Ge3SeTe2 (Immm)

The starting structure is that of GeTe (Fm-3m), with 1/3 of the Te replaced by Se in one ordered arrangement.

How was it computed?
The geometry is from r2SCAN (VASP, 500 eV cutoff) under symmetry constraints. Values from PBEsol (VASP) and the machine-learned potential PET-OMAD-S follow a separate relaxation.

Computing times, on virtual CPUs of a shared AMD EPYC server
Method | k-points | One run
r2SCAN (VASP) | 9×9×9 | not given
r2SCAN (GPAW) | 9×9×9 | 6.2 min on 8 CPUs
PBEsol (VASP) | 9×9×9 | not given
SCAN (GPAW) | 9×9×9 | 7.8 min on 6 CPUs
TASK (VASP) | 9×9×9 | not given
HSE06 (VASP) | 5×5×5 | not given
r2SCAN0 (VASP) | 4×4×4 | not given
G0W0@r2SCAN (VASP) | 4×4×4 | not given
evGW@r2SCAN (VASP) | 2×2×2 | not given
PET-OMAD-S | n/a | under 1 s on 1 CPU
One run is the wall time to compute the 6-atom cell from scratch, at fixed geometry with those k-points, plus any analysis of its bands, orbitals and charges, which differs between methods. Semilocal runs correct the energies, forces and stresses of r2SCAN0 (VASP) for a coarse k-mesh, and a single run's time leaves them out.

A machine-learned potential finds that this structure, once disturbed, distorts and gains at least 31 meV per atom. Spin-orbit coupling is left out of the properties listed below, though the crystal holds Te.

What does the calculation predict?
Band gap (eV): r2SCAN gives 0.16, PBEsol gives 0.03
Formation energy (eV/atom): r2SCAN gives −0.029, PBEsol gives −0.122, PET-OMAD-S gives −0.128
Volume per atom (Å³): r2SCAN gives 25.09, PBEsol gives 24.31, PET-OMAD-S gives 24.31
Bulk modulus (GPa): PET-OMAD-S gives 57

The r2SCAN gap is so narrow that the bands may be crossed or inverted. evGW@r2SCAN tends to overestimate gaps. The self-consistent evGW@r2SCAN in the program VASP gives a band gap of 0.11 eV. r2SCAN0 typically makes a semiconductor's gap 0.7 eV too wide. The hybrid r2SCAN0 in the program VASP disagrees on the band gap, giving 0.76 eV. The hybrid HSE06 in the program VASP disagrees on the band gap, giving 0.41 eV.

What is known of its stability?
The polar vibrations of monochalcogenides of Ge, Sn or Pb are sensitive to the pseudopotential, the basis and, with a narrow gap or none, the k-mesh. Under one functional, two programs can differ on them by tens of cm⁻¹, and even on whether the cell is stable, so a difference between methods needn't come from the functional. At 0 K, local-orbital AM05 in the program SIESTA finds it unstable, with imaginary vibration at the zone centre (down to 106i cm⁻¹).

Where are the atoms?
The crystal is orthorhombic (Immm). Its primitive cell in POSCAR format:
Ge3SeTe2
1.0
-4.1384 0 0
0 5.8696 0
2.0692 -2.9348 -6.1974
Ge Se Te
3 1 2
Direct
0.6571 0.6571 0.3143
0 0 0
0.3429 0.3429 0.6857
0 0.5 0
0.3297 0.8297 0.6593
0.6703 0.1703 0.3407